Relaxed structures: SnGe3Si2N8

In SnGe3Si2N8, one Si atom in 4 (site 1 of 2) was replaced by Al, Ga or Sb. All runs used one cell of 28 atoms, in which the atoms and the lattice relaxed.

SnGe3Si2N8 (Pm), relaxed in PBEsol:
{"group": "Pm", "cell": {"a": 7.968, "b": 3.076, "c": 8.07, "beta": 118.94}, "sites": [["Ge", "1a", 0.4048, 0, 0.1745], ["Ge", "1a", 0.8411, 0, 0.25], ["Ge", "1b", 0.1603, 0.5, 0.7615], ["N", "1a", 0.0142, 0, 0.6951], ["N", "1a", 0.2972, 0, 0.338], ["N", "1a", 0.6677, 0, 0.3379], ["N", "1a", 0.6916, 0, 0.9969], ["N", "1b", 0.3139, 0.5, 0.6492], ["N", "1b", 0.3285, 0.5, 0.025], ["N", "1b", 0.7018, 0.5, 0.6425], ["N", "1b", 0.9855, 0.5, 0.3139], ["Si", "1a", 0.7638, 0, 0.5812], ["Si", "1b", 0.2324, 0.5, 0.4073], ["Sn", "1b", 0.5972, 0.5, 0.827]]}

Al substituting for Si (site 1 of 2) in SnGe3Si2N8 (Pm), 1 in 4, spin-polarized, relaxed in PBEsol:
28
Lattice="0 -6.1858 0 8.0214 0 0.0118 -4.001 3.0929 7.0856" pbc="T T T"
N 2.535 -4.639 0.192
N 2.561 -1.546 0.175
Ge 2.523 -3.07 1.242
Ge 2.523 -0.023 1.242
Ge 5.725 -3.102 1.786
Ge 5.725 0.009 1.786
N 6.619 -1.546 2.242
N 6.55 -4.639 2.27
N 3.989 -3.074 2.401
N 1.059 -3.014 2.365
N 1.059 -0.079 2.365
N 3.989 -0.019 2.401
Si 0.242 -1.546 2.828
Al 0.263 -4.639 2.861
Si 3.807 -3.091 4.125
Si 3.807 -0.002 4.125
N -0.082 -1.546 4.581
N 3.081 -1.546 4.583
N 3.064 1.546 4.555
N -0.083 1.546 4.681
N -2.663 -3.094 4.929
N -2.663 0.001 4.929
Ge -1.761 -1.546 5.407
Ge -1.754 1.546 5.415
Sn 1.49 -1.546 5.857
Sn 1.507 1.546 5.888
N 1.588 -3.084 7.068
N 1.588 -0.009 7.068

Ga substituting for Si (site 1 of 2) in SnGe3Si2N8 (Pm), 1 in 4, spin-polarized, relaxed in PBEsol:
28
Lattice="0 -6.1969 0 8.0536 0 0.0006 -4.027 3.0984 7.0882" pbc="T T T"
N 2.546 -4.648 0.188
N 2.582 -1.549 0.162
Ge 2.539 -3.072 1.229
Ge 2.539 -0.027 1.229
Ge 5.726 -3.103 1.782
Ge 5.726 0.004 1.782
N 6.628 -1.549 2.235
N 6.516 -4.648 2.297
N 1.068 -2.99 2.338
N 1.068 -0.108 2.338
N 3.993 -3.074 2.397
N 3.993 -0.025 2.397
Ga 0.267 -4.648 2.839
Si 0.225 -1.549 2.816
Si 3.82 -3.094 4.122
Si 3.82 -0.005 4.122
N -0.088 -1.549 4.572
N 3.097 -1.549 4.592
N 3.085 1.549 4.559
N -0.08 1.549 4.708
N -2.674 -3.097 4.927
N -2.674 -0.001 4.927
Ge -1.77 -1.549 5.404
Ge -1.768 1.549 5.409
Sn 1.489 -1.549 5.847
Sn 1.529 1.549 5.893
N 1.587 -3.084 7.064
N 1.587 -0.014 7.064

Sb substituting for Si (site 1 of 2) in SnGe3Si2N8 (Pm), 1 in 4, relaxed in PBEsol:
28
Lattice="0 -6.3101 0 8.0117 0 -0.0614 -4.061 3.1551 7.144" pbc="T T T"
N 5.689 -6.251 -0.02
N 5.689 -3.214 -0.02
N 2.556 -4.733 0.134
N 2.659 -1.578 0.108
Ge 2.539 -3.115 1.146
Ge 2.539 -0.04 1.146
Ge 5.654 -3.176 1.792
Ge 5.654 0.021 1.792
N 0.964 -2.911 2.114
N 0.964 -0.244 2.114
N 6.473 -1.578 2.257
N 6.453 -4.733 2.392
N 3.917 -3.164 2.386
N 3.917 0.008 2.386
Si 0.132 -1.578 2.8
Sb 0.424 -4.733 2.919
Si 3.739 -3.148 4.115
Si 3.739 -0.008 4.115
N -0.115 -1.578 4.547
N 3.013 -1.578 4.554
N 2.992 1.578 4.562
N -0.085 1.578 4.853
N -2.716 -3.155 4.978
N -2.716 0 4.978
Ge -1.797 -1.578 5.388
Ge -1.819 1.578 5.427
Sn 1.431 -1.578 5.865
Sn 1.541 1.578 6.045
